Relaxed structures: RhCo2Pt3

Films of RhCo2Pt3 with (101) faces were cut to different thicknesses. Each has the bulk's composition, and bare surfaces. Indices refer to the conventional cell of the ordered crystal (P4/mmm). On the tetragonal axes of the simpler crystal in which Co and Rh aren't told apart, (101) is of the type {301}. The in-plane lattice was held at the bulk's, and all atoms relaxed.

The (101) surface of RhCo2Pt3 (P4/mmm), 5.3 Å film, spin-polarized, relaxed in PBE:
12
Lattice="11.6953 0 0 0 2.714 0 0 0 17.4179" pbc="T T F"
Co 7.173 0 6.698
Pt 4.939 1.357 6.822
Pt 2.152 1.357 7.147
Pt 9.178 1.357 7.508
Rh 11.589 0 7.653
Co 3.631 0 8.709
Co 6.175 0 8.709
Rh 9.913 0 9.765
Pt 0.628 1.357 9.91
Pt 7.654 1.357 10.271
Pt 4.867 1.357 10.596
Co 2.633 0 10.72

The (101) surface of RhCo2Pt3 (P4/mmm), 7.9 Å film, spin-polarized, relaxed in PBE:
18
Lattice="11.6953 0 0 0 2.714 0 0 0 20.0578" pbc="T T F"
Co 7.22 0 6.728
Pt 1.638 1.357 6.666
Rh 11.119 0 7.426
Pt 5.157 1.357 7.36
Pt 8.877 1.357 8.107
Co 3.078 0 8.321
Co 6.673 0 9.057
Pt 1.051 1.357 9.299
Rh 10.436 0 10.029
Pt 4.588 1.357 10.029
Pt 8.126 1.357 10.758
Co 2.503 0 11.001
Co 6.098 0 11.737
Pt 0.299 1.357 11.951
Rh 9.753 0 12.632
Pt 4.019 1.357 12.698
Co 1.956 0 13.33
Pt 7.538 1.357 13.392

The (101) surface of RhCo2Pt3 (P4/mmm), 10.6 Å film, spin-polarized, relaxed in PBE:
24
Lattice="11.6953 0 0 0 2.714 0 0 0 22.6977" pbc="T T F"
Pt 1.66 1.357 6.653
Co 7.22 0 6.769
Rh 11.114 0 7.378
Pt 5.149 1.357 7.388
Pt 8.888 1.357 8.134
Co 3.071 0 8.35
Co 6.697 0 9.085
Pt 0.984 1.357 9.247
Rh 10.416 0 10.04
Pt 4.593 1.357 10.054
Pt 8.133 1.357 10.835
Co 2.479 0 10.894
Co 6.068 0 11.804
Pt 0.413 1.357 11.862
Pt 3.953 1.357 12.644
Rh 9.826 0 12.657
Pt 7.563 1.357 13.451
Co 1.85 0 13.613
Co 5.476 0 14.348
Pt 11.354 1.357 14.564
Rh 9.128 0 15.32
Pt 3.397 1.357 15.31
Co 1.326 0 15.929
Pt 6.887 1.357 16.045
